Relaxed structures: BaThBr6

In BaThBr6, one Th atom in 4 was replaced by Sc, Y or La. All runs used one cell of 32 atoms, in which the atoms and the lattice relaxed.

BaThBr6 (Pmma), relaxed in r2SCAN+D3(BJ):
{"group": "Pmma", "cell": {"a": 9.453, "b": 4.547, "c": 11.648}, "sites": [["Ba", "2e", 0.25, 0, 0.2542], ["Br", "2e", 0.25, 0, 0.908], ["Br", "2f", 0.25, 0.5, 0.4598], ["Br", "4i", 0.0719, 0, 0.6376], ["Br", "4j", 0.0366, 0.5, 0.1512], ["Th", "2f", 0.25, 0.5, 0.7313]]}

BaThBr6 (Pmma), relaxed in rVV10:
{"group": "Pmma", "cell": {"a": 9.508, "b": 4.593, "c": 11.604}, "sites": [["Ba", "2f", 0.25, 0.5, 0.2507], ["Br", "2e", 0.25, 0, 0.4583], ["Br", "2f", 0.25, 0.5, 0.9139], ["Br", "4i", 0.0371, 0, 0.1483], ["Br", "4j", 0.0709, 0.5, 0.6374], ["Th", "2e", 0.25, 0, 0.7327]]}

Sc substituting for Th in BaThBr6 (Pmma), 1 in 4, spin-polarized, relaxed in r2SCAN+D3(BJ):
32
Lattice="0 -8.8136 0 9.5006 0 0 0 4.4068 11.8221" pbc="T T T"
Br 2.375 -6.629 1.035
Br 2.375 -2.184 1.035
Br 5.138 0 1.629
Br 9.113 0 1.629
Br 5.064 -4.407 1.93
Br 9.187 -4.407 1.93
Sc 2.375 0 2.721
Ba 7.125 -6.657 3.072
Ba 7.125 -2.157 3.072
Th 2.375 -4.407 3.258
Br 0.779 -6.907 4.182
Br 3.971 -6.907 4.182
Br 0.779 -1.907 4.182
Br 3.971 -1.907 4.182
Br 7.125 -4.407 5.436
Br 7.125 0 5.464
Br 2.375 -4.407 6.266
Br 2.375 0 6.76
Br 5.398 -2.198 7.527
Br 8.853 -2.198 7.527
Br 5.398 2.198 7.527
Br 8.853 2.198 7.527
Th 7.125 -4.407 8.621
Th 7.125 0 8.675
Ba 2.375 -2.188 8.969
Ba 2.375 2.188 8.969
Br 0.32 -4.407 10.064
Br 4.431 -4.407 10.064
Br 0.286 0 10.159
Br 4.464 0 10.159
Br 7.125 -2.229 10.702
Br 7.125 2.229 10.702

Sc substituting for Th in BaThBr6 (Pmma), 1 in 4, spin-polarized, relaxed in rVV10:
32
Lattice="0 -8.8966 0 9.5376 0 0 0 4.4483 11.8028" pbc="T T T"
Br 2.384 -6.697 0.99
Br 2.384 -2.199 0.99
Br 5.152 0 1.607
Br 9.155 0 1.607
Br 5.089 -4.448 1.87
Br 9.218 -4.448 1.87
Sc 2.384 0 2.71
Ba 7.153 -6.714 3.025
Ba 7.153 -2.182 3.025
Th 2.384 -4.448 3.251
Br 0.766 -6.951 4.193
Br 4.003 -6.951 4.193
Br 0.766 -1.946 4.193
Br 4.003 -1.946 4.193
Br 7.153 -4.448 5.407
Br 7.153 0 5.439
Br 2.384 -4.448 6.308
Br 2.384 0 6.755
Br 5.404 -2.219 7.501
Br 8.902 -2.219 7.501
Br 5.404 2.219 7.501
Br 8.902 2.219 7.501
Th 7.153 -4.448 8.616
Th 7.153 0 8.667
Ba 2.384 -2.209 8.977
Ba 2.384 2.209 8.977
Br 0.325 -4.448 10.076
Br 4.444 -4.448 10.076
Br 0.293 0 10.175
Br 4.476 0 10.175
Br 7.153 -2.246 10.736
Br 7.153 2.246 10.736

Y substituting for Th in BaThBr6 (Pmma), 1 in 4, relaxed in r2SCAN+D3(BJ):
32
Lattice="0 -8.9278 0 9.4969 0 0 0 4.4639 11.7527" pbc="T T T"
Br 2.374 -6.608 0.998
Br 2.374 -2.32 0.998
Br 5.135 0 1.647
Br 9.11 0 1.647
Br 5.105 -4.464 1.856
Br 9.14 -4.464 1.856
Y 2.374 0 2.806
Ba 7.123 -6.73 3.027
Ba 7.123 -2.198 3.027
Th 2.374 -4.464 3.2
Br 0.736 -6.846 4.208
Br 4.013 -6.846 4.208
Br 0.736 -2.082 4.208
Br 4.013 -2.082 4.208
Br 7.123 -4.464 5.422
Br 7.123 0 5.435
Br 2.374 -4.464 6.323
Br 2.374 0 6.673
Br 5.405 -2.227 7.488
Br 8.84 -2.227 7.488
Br 5.405 2.227 7.488
Br 8.84 2.227 7.488
Th 7.123 -4.464 8.567
Th 7.123 0 8.607
Ba 2.374 -2.22 8.887
Ba 2.374 2.22 8.887
Br 0.322 -4.464 9.995
Br 4.426 -4.464 9.995
Br 0.284 0 10.065
Br 4.465 0 10.065
Br 7.123 -2.254 10.636
Br 7.123 2.254 10.636

Y substituting for Th in BaThBr6 (Pmma), 1 in 4, relaxed in rVV10:
32
Lattice="0 -9.008 0 9.5546 0 0 0 4.504 11.7145" pbc="T T T"
Br 2.389 -6.684 0.946
Br 2.389 -2.324 0.946
Br 5.167 0 1.624
Br 9.165 0 1.624
Br 5.139 -4.504 1.803
Br 9.193 -4.504 1.803
Y 2.389 0 2.812
Ba 7.166 -6.786 2.978
Ba 7.166 -2.222 2.978
Th 2.389 -4.504 3.176
Br 0.727 -6.897 4.204
Br 4.05 -6.897 4.204
Br 0.727 -2.111 4.204
Br 4.05 -2.111 4.204
Br 7.166 -4.504 5.381
Br 7.166 0 5.397
Br 2.389 -4.504 6.335
Br 2.389 0 6.631
Br 5.427 -2.249 7.456
Br 8.905 -2.249 7.456
Br 5.427 2.249 7.456
Br 8.905 2.249 7.456
Th 7.166 -4.504 8.557
Th 7.166 0 8.59
Ba 2.389 -2.239 8.882
Ba 2.389 2.239 8.882
Br 0.331 -4.504 9.995
Br 4.446 -4.504 9.995
Br 0.294 0 10.062
Br 4.483 0 10.062
Br 7.166 -2.271 10.665
Br 7.166 2.271 10.665

La substituting for Th in BaThBr6 (Pmma), 1 in 4, relaxed in r2SCAN+D3(BJ):
32
Lattice="0 -9.0567 0 9.502 0 0 0 4.5283 11.7178" pbc="T T T"
Br 2.376 -6.752 0.918
Br 2.376 -2.305 0.918
Br 5.191 -4.528 1.626
Br 9.062 -4.528 1.626
Br 5.132 0 1.84
Br 9.121 0 1.84
Th 2.376 -4.528 2.834
Ba 7.127 -6.783 3.006
Ba 7.127 -2.274 3.006
La 2.376 0 3.22
Br 0.704 -6.589 4.224
Br 4.047 -6.589 4.224
Br 0.704 -2.468 4.224
Br 4.047 -2.468 4.224
Br 7.127 -4.528 5.432
Br 7.127 0 5.425
Br 2.376 0 6.399
Br 2.376 -4.528 6.656
Br 5.416 -2.272 7.474
Br 8.837 -2.272 7.474
Br 5.416 2.272 7.474
Br 8.837 2.272 7.474
Th 7.127 0 8.535
Th 7.127 -4.528 8.57
Ba 2.376 -2.264 8.863
Ba 2.376 2.264 8.863
Br 0.302 0 9.947
Br 4.449 0 9.947
Br 0.286 -4.528 10.017
Br 4.465 -4.528 10.017
Br 7.127 -2.25 10.594
Br 7.127 2.25 10.594

La substituting for Th in BaThBr6 (Pmma), 1 in 4, relaxed in rVV10:
32
Lattice="0 -9.1348 0 9.5648 0 0 0 4.5674 11.6679" pbc="T T T"
Br 2.391 -6.797 0.882
Br 2.391 -2.338 0.882
Br 5.223 -4.567 1.61
Br 9.124 -4.567 1.61
Br 5.166 0 1.776
Br 9.182 0 1.776
Th 2.391 -4.567 2.869
Ba 7.174 -6.846 2.951
Ba 7.174 -2.289 2.951
La 2.391 0 3.179
Br 0.691 -6.677 4.219
Br 4.091 -6.677 4.219
Br 0.691 -2.458 4.219
Br 4.091 -2.458 4.219
Br 7.174 -4.567 5.384
Br 7.174 0 5.377
Br 2.391 0 6.391
Br 2.391 -4.567 6.578
Br 5.442 -2.291 7.437
Br 8.905 -2.291 7.437
Br 5.442 2.291 7.437
Br 8.905 2.291 7.437
Th 7.174 -4.567 8.547
Th 7.174 0 8.517
Ba 2.391 -2.283 8.839
Ba 2.391 2.283 8.839
Br 0.313 0 9.936
Br 4.469 0 9.936
Br 0.306 -4.567 10
Br 4.476 -4.567 10
Br 7.174 -2.276 10.617
Br 7.174 2.276 10.617
